Relaxed structures: NaNbO3

In NaNbO3, one Na atom in 8 was replaced by Cd, Hg or Pb. All runs used one cell of 40 atoms, in which the atoms and the lattice relaxed.

Cd substituting for Na in NaNbO3 (R3c), 1 in 8, spin-polarized, relaxed in PBEsol:
{"group": "R3", "cell": {"a": 10.971, "c": 13.626}, "sites": [["Cd", "3a", 0, 0, 0.2578], ["Na", "3a", 0, 0, 0.7534], ["Na", "9b", 0.1652, 0.8318, 0.5867], ["Na", "9b", 0.1662, 0.8327, 0.087], ["Nb", "3a", 0, 0, 0.001], ["Nb", "3a", 0, 0, 0.4981], ["Nb", "9b", 0.0024, 0.5026, 0.4991], ["Nb", "9b", 0.1675, 0.3357, 0.3321], ["O", "9b", 0.0002, 0.7811, 0.7455], ["O", "9b", 0.0004, 0.7172, 0.2453], ["O", "9b", 0.0005, 0.2049, 0.2449], ["O", "9b", 0.0009, 0.2847, 0.745], ["O", "9b", 0.0492, 0.1672, 0.9106], ["O", "9b", 0.0499, 0.8847, 0.4123], ["O", "9b", 0.1669, 0.117, 0.0771], ["O", "9b", 0.1684, 0.0503, 0.5795]]}

Cd substituting for Na in NaNbO3 (R3c), 1 in 8, spin-polarized, relaxed in r2SCAN:
{"group": "R3", "cell": {"a": 10.979, "c": 13.664}, "sites": [["Cd", "3a", 0, 0, 0.2599], ["Na", "3a", 0, 0, 0.7577], ["Na", "9b", 0.0002, 0.5015, 0.2576], ["Na", "9b", 0.1664, 0.8325, 0.0908], ["Nb", "3a", 0, 0, 0.0021], ["Nb", "3a", 0, 0, 0.4989], ["Nb", "9b", 0.0028, 0.5031, 0.5002], ["Nb", "9b", 0.1671, 0.3363, 0.333], ["O", "9b", 0.0003, 0.7828, 0.7442], ["O", "9b", 0.0004, 0.7162, 0.2439], ["O", "9b", 0.0008, 0.2055, 0.2432], ["O", "9b", 0.0015, 0.2863, 0.7431], ["O", "9b", 0.0474, 0.1669, 0.909], ["O", "9b", 0.0487, 0.8841, 0.4103], ["O", "9b", 0.1668, 0.1186, 0.0759], ["O", "9b", 0.1685, 0.0495, 0.5779]]}

Hg substituting for Na in NaNbO3 (R3c), 1 in 8, spin-polarized, relaxed in PBEsol:
{"group": "R3", "cell": {"a": 11.047, "c": 13.739}, "sites": [["Hg", "3a", 0, 0, 0.2501], ["Na", "3a", 0, 0, 0.7625], ["Na", "9b", 0.0006, 0.4981, 0.2624], ["Na", "9b", 0.1656, 0.3336, 0.0969], ["Nb", "3a", 0, 0, 0.0064], ["Nb", "3a", 0, 0, 0.5056], ["Nb", "9b", 0.0038, 0.5034, 0.5044], ["Nb", "9b", 0.1672, 0.8325, 0.3386], ["O", "9b", 0.0009, 0.7185, 0.2405], ["O", "9b", 0.0009, 0.2791, 0.7407], ["O", "9b", 0.0015, 0.2294, 0.2404], ["O", "9b", 0.0028, 0.7844, 0.74], ["O", "9b", 0.0525, 0.1631, 0.9066], ["O", "9b", 0.0539, 0.8846, 0.4105], ["O", "9b", 0.1671, 0.0541, 0.5748], ["O", "9b", 0.1714, 0.1157, 0.0712]]}

Hg substituting for Na in NaNbO3 (R3c), 1 in 8, spin-polarized, relaxed in r2SCAN:
{"group": "R3", "cell": {"a": 11.056, "c": 13.805}, "sites": [["Hg", "3a", 0, 0, 0.251], ["Na", "3a", 0, 0, 0.7648], ["Na", "9b", 0.0006, 0.4979, 0.2647], ["Na", "9b", 0.1656, 0.3335, 0.0993], ["Nb", "3a", 0, 0, 0.0068], ["Nb", "3a", 0, 0, 0.5064], ["Nb", "9b", 0.0041, 0.5031, 0.5052], ["Nb", "9b", 0.1673, 0.8323, 0.3395], ["O", "9b", 0.0004, 0.7171, 0.2395], ["O", "9b", 0.0008, 0.2807, 0.7397], ["O", "9b", 0.0016, 0.2296, 0.2393], ["O", "9b", 0.0028, 0.7863, 0.7389], ["O", "9b", 0.0506, 0.1629, 0.9054], ["O", "9b", 0.0525, 0.8826, 0.4097], ["O", "9b", 0.1668, 0.0524, 0.5739], ["O", "9b", 0.171, 0.1169, 0.0704]]}

Pb substituting for Na in NaNbO3 (R3c), 1 in 8, relaxed in PBEsol:
{"group": "R3", "cell": {"a": 11.075, "c": 13.642}, "sites": [["Na", "3a", 0, 0, 0.7479], ["Na", "9b", 0, 0.4989, 0.2478], ["Na", "9b", 0.1655, 0.3334, 0.0811], ["Nb", "3a", 0, 0, 0.4981], ["Nb", "3a", 0, 0, 0.9971], ["Nb", "9b", 0.0035, 0.5023, 0.4974], ["Nb", "9b", 0.1682, 0.8312, 0.3313], ["O", "9b", 0, 0.7226, 0.2476], ["O", "9b", 0, 0.7801, 0.7476], ["O", "9b", 0, 0.2762, 0.7476], ["O", "9b", 0.055, 0.1657, 0.9151], ["O", "9b", 0.0555, 0.8891, 0.4123], ["O", "9b", 0.1066, 0.4399, 0.9142], ["O", "9b", 0.1658, 0.0551, 0.5801], ["O", "9b", 0.1664, 0.111, 0.0829], ["Pb", "3a", 0, 0, 0.2478]]}
